Relaxed structures: CuFeOSe

The amount of Cl in CuFeOSe was varied, by putting it in place of one Se atom in cells of 36 and 16 atoms. In each cell the atoms and the lattice relaxed.

Cl substituting for Se in CuFeOSe (P3m1), 11.1% Cl, spin-polarized, not the ground state, relaxed in PBE:
{"group": "R3m", "cell": {"a": 10.436, "c": 17.954}, "sites": [["Cl", "3a", 0, 0, 0.2829], ["Cu", "9b", 0.0912, 0.5456, 0.0243], ["Cu", "9b", 0.102, 0.551, 0.3552], ["Cu", "9b", 0.1048, 0.5524, 0.6879], ["Fe", "3a", 0, 0, 0.1475], ["Fe", "3a", 0, 0, 0.4898], ["Fe", "3a", 0, 0, 0.8187], ["Fe", "18c", 0, 0.3335, 0.147], ["O", "9b", 0.1085, 0.217, 0.4654], ["O", "9b", 0.1105, 0.2211, 0.7991], ["O", "9b", 0.1109, 0.2217, 0.132], ["Se", "3a", 0, 0, 0.623], ["Se", "3a", 0, 0, 0.9539], ["Se", "18c", 0.0002, 0.3325, 0.2822]]}

Cl substituting for Se in CuFeOSe (P3m1), 25% Cl, spin-polarized, not the ground state, relaxed in PBE:
16
Lattice="-3.4611 0.0166 -6.0625 3.4611 0.0166 -6.0625 3.4611 -5.9421 0.0163" pbc="T T T"
O 0 -1.893 -9.785
O 1.703 -5.017 -9.726
Fe 1.717 -2.955 -9.527
Fe 3.461 -5.866 -9.271
Se 1.714 -2.893 -7.109
Cl 3.461 -5.894 -6.925
Cu 3.461 -2.229 -5.666
Cu 1.645 -4.654 -5.594
Cu 5.277 -4.654 -5.594
Cu 0 -2.349 -5.586
O 1.758 -5.033 -3.664
O 0 -1.905 -3.699
Fe 1.744 -2.972 -3.464
Fe 3.461 -5.92 -3.126
Se 1.747 -2.91 -1.047
Se 0 -0.048 -0.738
